Tetragonal Cs2BiOF5 from first principles

This crystal was derived from Cs2SbOF5 (I4mm) by replacing Sb by Bi.

How was it computed?
Our DFT code relaxed the cell in r2SCAN, with our DFT code's soft PAW datasets, plane waves to 500 eV, Gaussian smearing of 0.02 eV. That geometry also served for G0W0@HSE06 (VASP).

Computing times, on virtual CPUs of a shared Intel Xeon server
Method | k-points | One run
r2SCAN (our DFT code) | 6×6×6 | 2.1 min on 1 CPU
r2SCAN (our DFT code, second run) | 6×6×6 | 63 s on 1 CPU
HSE06 (VASP) | 3×3×3 | not given
HSEsol (VASP) | 3×3×3 | not given
G0W0@HSE06 (VASP) | 3×3×3 | not given
evGW0@r2SCAN (VASP) | 3×3×3 | not given
G0W0+BSE (VASP) | 5×5×5 | not given
One run is the wall time to compute the 9-atom cell from scratch, at fixed geometry with those k-points, plus any analysis of its bands, orbitals and charges, which differs between methods. The time of a method with +BSE in its name includes its semilocal bands and screening, but not the run whose gap it borrows.

The G0W0@HSE06 gap is rough, as its basis and k-mesh aren't fully converged. Spin-orbit coupling is left out of the properties listed below, though the crystal holds Bi.

Where are the atoms?
The crystal is tetragonal (I4mm). Its primitive cell in extended XYZ format, in Å:
9
Lattice="-3.2519 3.2519 4.8051 3.2519 -3.2519 4.8051 3.2519 3.2519 -4.8051" pbc="T T T"
O 0 0 0.377
F 0 0 4.354
F 1.453 1.453 2.576
F -1.453 1.453 2.576
F 1.798 1.798 -2.229
F 1.453 -1.453 2.576
Bi 0 0 2.309
Cs 3.252 0 4.787
Cs 0 3.252 4.787

What does the calculation predict?
Property | Method and value
Band gap (eV) | r2SCAN gives 2.41, G0W0@HSE06 gives 5.75
Formation energy (eV/atom) | r2SCAN gives −2.351
Volume per atom (Å³) | r2SCAN gives 22.58
Mean static permittivity | r2SCAN gives 5.8

In r2SCAN the gap is direct; the valence edge is mainly O p; the conduction edge is mainly F p, O p and Bi s. In GPAW, PBEsol gives a volume per atom of 21.27 Å³ (while in our DFT code it gives 22.51 Å³). The self-consistent evGW0@r2SCAN in the program VASP gives a band gap of 5.61 eV. Local-orbital LDA in the program CP2K disagrees on the volume per atom, giving 20.51 Å³. The machine-learned potential SevenNet-l3i5 disagrees on the volume per atom, giving 24.24 Å³. Excitons were added by the Bethe-Salpeter equation (G0W0+BSE, in VASP), on r2SCAN bands moved rigidly to the gap of G0W0@HSE06. In tests, such excitons' binding energies lay 10 to 90% above those of published calculations. The ions are held still. In a polar crystal their screening weakens the real binding, at times severalfold if it is well under 1 eV. In G0W0+BSE, the lowest direct exciton's binding energy is 3.34 eV. The binding energy counts from the smallest direct gap, and that exciton is dark or weak.

What is known of its stability?
At 0 K, r2SCAN finds no imaginary vibration at the zone centre, though the machine-learned potential SevenNet-l3i5 finds a vibration that is very soft or unstable.